Relaxed structures: Sc2InGa2N5

Hydrostatic pressure was applied to Sc2InGa2N5. The atoms and the lattice relaxed at each pressure.

Sc2InGa2N5 (R3m), unstable to distortion according to a learned potential, relaxed in r2SCAN (VASP):
{"group": "R3m", "cell": {"a": 3.144, "c": 38.216}, "sites": [["Ga", "3a", 0, 0, 0.0009], ["Ga", "3a", 0, 0, 0.3972], ["In", "3a", 0, 0, 0.7981], ["N", "3a", 0, 0, 0.0944], ["N", "3a", 0, 0, 0.3033], ["N", "3a", 0, 0, 0.501], ["N", "3a", 0, 0, 0.6989], ["N", "3a", 0, 0, 0.902], ["Sc", "3a", 0, 0, 0.201], ["Sc", "3a", 0, 0, 0.6031]]}

Sc2InGa2N5 (R3m), unstable to distortion according to a learned potential, relaxed in PBEsol (VASP):
{"group": "R3m", "cell": {"a": 3.132, "c": 38.037}, "sites": [["Ga", "3a", 0, 0, 0.6028], ["Ga", "3a", 0, 0, 0.9994], ["In", "3a", 0, 0, 0.2016], ["N", "3a", 0, 0, 0.098], ["N", "3a", 0, 0, 0.3013], ["N", "3a", 0, 0, 0.4986], ["N", "3a", 0, 0, 0.6971], ["N", "3a", 0, 0, 0.9055], ["Sc", "3a", 0, 0, 0.397], ["Sc", "3a", 0, 0, 0.7988]]}

Sc2InGa2N5 (R3m), at 1.5 GPa, relaxed in r2SCAN (VASP):
{"group": "R3m", "cell": {"a": 3.136, "c": 38.13}, "sites": [["Ga", "3a", 0, 0, 0.0009], ["Ga", "3a", 0, 0, 0.3972], ["In", "3a", 0, 0, 0.7981], ["N", "3a", 0, 0, 0.0944], ["N", "3a", 0, 0, 0.3034], ["N", "3a", 0, 0, 0.501], ["N", "3a", 0, 0, 0.6989], ["N", "3a", 0, 0, 0.902], ["Sc", "3a", 0, 0, 0.2011], ["Sc", "3a", 0, 0, 0.6032]]}

Sc2InGa2N5 (R3m), at 1.5 GPa, relaxed in PBEsol (VASP):
{"group": "R3m", "cell": {"a": 3.125, "c": 37.949}, "sites": [["Ga", "3a", 0, 0, 0.6028], ["Ga", "3a", 0, 0, 0.9994], ["In", "3a", 0, 0, 0.2016], ["N", "3a", 0, 0, 0.098], ["N", "3a", 0, 0, 0.3013], ["N", "3a", 0, 0, 0.4986], ["N", "3a", 0, 0, 0.697], ["N", "3a", 0, 0, 0.9056], ["Sc", "3a", 0, 0, 0.397], ["Sc", "3a", 0, 0, 0.7988]]}

Sc2InGa2N5 (R3m), at 3 GPa, relaxed in r2SCAN (VASP):
{"group": "R3m", "cell": {"a": 3.129, "c": 38.045}, "sites": [["Ga", "3a", 0, 0, 0.6028], ["Ga", "3a", 0, 0, 0.9991], ["In", "3a", 0, 0, 0.202], ["N", "3a", 0, 0, 0.098], ["N", "3a", 0, 0, 0.3011], ["N", "3a", 0, 0, 0.499], ["N", "3a", 0, 0, 0.6966], ["N", "3a", 0, 0, 0.9056], ["Sc", "3a", 0, 0, 0.3968], ["Sc", "3a", 0, 0, 0.7989]]}

Sc2InGa2N5 (R3m), at 3 GPa, relaxed in PBEsol (VASP):
{"group": "R3m", "cell": {"a": 3.118, "c": 37.861}, "sites": [["Ga", "3a", 0, 0, 0.6028], ["Ga", "3a", 0, 0, 0.9994], ["In", "3a", 0, 0, 0.2017], ["N", "3a", 0, 0, 0.0979], ["N", "3a", 0, 0, 0.3013], ["N", "3a", 0, 0, 0.4986], ["N", "3a", 0, 0, 0.697], ["N", "3a", 0, 0, 0.9056], ["Sc", "3a", 0, 0, 0.3969], ["Sc", "3a", 0, 0, 0.7988]]}

Sc2InGa2N5 (R3m), at 6 GPa, relaxed in r2SCAN (VASP):
{"group": "R3m", "cell": {"a": 3.116, "c": 37.879}, "sites": [["Ga", "3a", 0, 0, 0.0009], ["Ga", "3a", 0, 0, 0.3972], ["In", "3a", 0, 0, 0.798], ["N", "3a", 0, 0, 0.0943], ["N", "3a", 0, 0, 0.3034], ["N", "3a", 0, 0, 0.501], ["N", "3a", 0, 0, 0.6989], ["N", "3a", 0, 0, 0.9021], ["Sc", "3a", 0, 0, 0.2011], ["Sc", "3a", 0, 0, 0.6032]]}

Sc2InGa2N5 (R3m), at 6 GPa, relaxed in PBEsol (VASP):
{"group": "R3m", "cell": {"a": 3.104, "c": 37.693}, "sites": [["Ga", "3a", 0, 0, 0.6029], ["Ga", "3a", 0, 0, 0.9994], ["In", "3a", 0, 0, 0.2017], ["N", "3a", 0, 0, 0.0979], ["N", "3a", 0, 0, 0.3012], ["N", "3a", 0, 0, 0.4986], ["N", "3a", 0, 0, 0.6969], ["N", "3a", 0, 0, 0.9056], ["Sc", "3a", 0, 0, 0.3969], ["Sc", "3a", 0, 0, 0.7988]]}
